Relaxed structures: Ta2O5

In Ta2O5, one Ta atom in 8 was replaced by Zr, Mo or W. All runs used one cell of 28 atoms, in which the atoms and the lattice relaxed.

Zr substituting for Ta in Ta2O5 (Cmmm), 1 in 8, relaxed in PBEsol:
28
Lattice="0 -7.7434 0 1.8696 -3.8717 6.4958 -7.7179 -3.8717 0.1907" pbc="T T T"
O -0.945 -7.743 0.824
O -4.776 -7.743 1.02
O -4.814 -3.872 0.988
O -0.948 -3.872 0.95
O -6.761 -9.675 1.429
Ta -2.855 -7.743 1.443
O -6.761 -5.812 1.429
Ta -6.709 -11.615 1.521
O -2.829 -9.678 1.451
Ta -6.709 -7.743 1.533
O -2.829 -5.808 1.451
Ta -2.867 -3.872 1.451
O -6.621 -11.615 3.353
O -2.931 -11.615 3.373
O -6.605 -7.743 3.415
O -2.837 -7.743 3.362
O 0.629 -9.739 5.028
O 0.629 -5.748 5.028
Zr 0.89 -7.743 5.169
Ta 0.905 -3.872 5.158
Ta -2.963 -11.615 5.268
O -3.009 -9.677 5.319
Ta -2.959 -7.743 5.257
O -3.009 -5.81 5.319
O -1.063 -11.615 5.784
O -4.904 -7.743 5.779
O -1.105 -7.743 5.827
O -4.839 -11.615 5.873

Mo substituting for Ta in Ta2O5 (Cmmm), 1 in 8, spin-polarized, relaxed in PBEsol:
28
Lattice="0.0002 -7.755 -0.03 1.98 -3.8522 6.4177 -7.6987 -3.877 0.0392" pbc="T T T"
O -0.973 -7.736 0.816
O -0.965 -3.857 0.819
O -4.813 -7.728 0.855
O -4.833 -3.851 0.882
O -6.764 -9.641 1.343
O -2.876 -9.636 1.268
Ta -2.888 -7.619 1.329
O -6.761 -5.773 1.331
O -2.873 -5.758 1.28
Ta -2.912 -3.741 1.32
Ta -6.746 -11.522 1.423
Ta -6.721 -7.644 1.358
O -2.865 -11.607 3.188
O 0.97 -7.755 3.238
O -2.907 -7.723 3.217
O 0.994 -3.836 3.24
Ta -2.858 -11.697 5.074
O -2.849 -9.689 5.146
O 0.994 -9.656 5.144
Ta -2.872 -7.819 5.11
O 0.998 -5.894 5.133
Ta 1.004 -4.073 5.12
Mo 0.994 -7.912 5.17
O -2.857 -5.811 5.162
O -4.754 -11.601 5.606
O -0.91 -11.603 5.558
O -4.796 -7.725 5.615
O -0.953 -7.718 5.584
